Computed properties of ZnMg3SeTe3 (Pmm2)

This crystal was built from PbCd3SeTe3 (Pmm2; itself made from Cd4SeTe3 by substitution) by replacing Cd by Mg, then replacing Pb by Zn.

Method
r2SCAN: meta-GGA DFT (our DFT code), gave the structure
HSE06: hybrid DFT (our DFT code), at the r2SCAN geometry
PBEsol: plane-wave DFT (our DFT code), relaxed for itself
HISS: hybrid DFT (our DFT code), at the r2SCAN geometry

Computing times, on virtual CPUs of a shared AMD EPYC server
Method | k-points | One run
r2SCAN (our DFT code) | 6×3×4 | 75 s on 1 CPU
PBEsol (our DFT code) | 6×3×4 | 42 s on 1 CPU
r2SCAN+rVV10 (our DFT code) | 6×3×4 | 45 s on 1 CPU
HSE06 (our DFT code) | 3×2×2 | 73 s on 1 CPU
HISS (our DFT code) | 3×2×2 | 82 s on 1 CPU
One run is the wall time to compute the 8-atom cell from scratch, at fixed geometry with those k-points, plus any analysis of its bands, orbitals and charges, which differs between methods.

Spin-orbit coupling is left out of the properties listed below, though the crystal holds Te. HISS is a doubly range-separated hybrid on PBE, with exact exchange only at middle range.

Structure
The crystal is orthorhombic (Pmm2). Its primitive cell in POSCAR format:
ZnMg3SeTe3
1.0
4.4036 0 0
0 8.9432 0
0 0 6.2125
Se Mg Te Zn
1 3 3 1
Direct
0.5 0 0.7692
0.5 0.7718 0.5134
0 0.5 0.0055
0.5 0.2282 0.5134
0 0.7653 0.2404
0.5 0.5 0.7362
0 0.2347 0.2404
0 0 0.9817

Zn has 2 Se at 2.57 and 2 Te at 2.64 Å.

Stability
At 0 K, r2SCAN finds no imaginary vibration at the zone centre.

Properties
Property | Method and value
Band gap (eV) | r2SCAN gives 2.11, HSE06 gives 2.49, PBEsol gives 1.49, HISS gives 2.83
Formation energy (eV/atom) | r2SCAN gives −0.989, PBEsol gives −0.771
Volume per atom (Å³) | r2SCAN gives 30.58, PBEsol gives 30.13
Mean static permittivity | r2SCAN gives 8.2, PBEsol gives 8.9
Bulk modulus (GPa) | PBEsol gives 41
Harmonic-mean electron mass (m_e) | r2SCAN gives 0.213, PBEsol gives 0.165
Harmonic-mean hole mass (m_e) | r2SCAN gives 0.72, PBEsol gives 0.68
Mean electronic permittivity | r2SCAN gives 5.40, PBEsol gives 6.18

In r2SCAN the gap is nearly direct; the valence edge is mainly Te p. Local-orbital rev-vdW-DF2 in the program CP2K has no result, as it failed a test of convergence.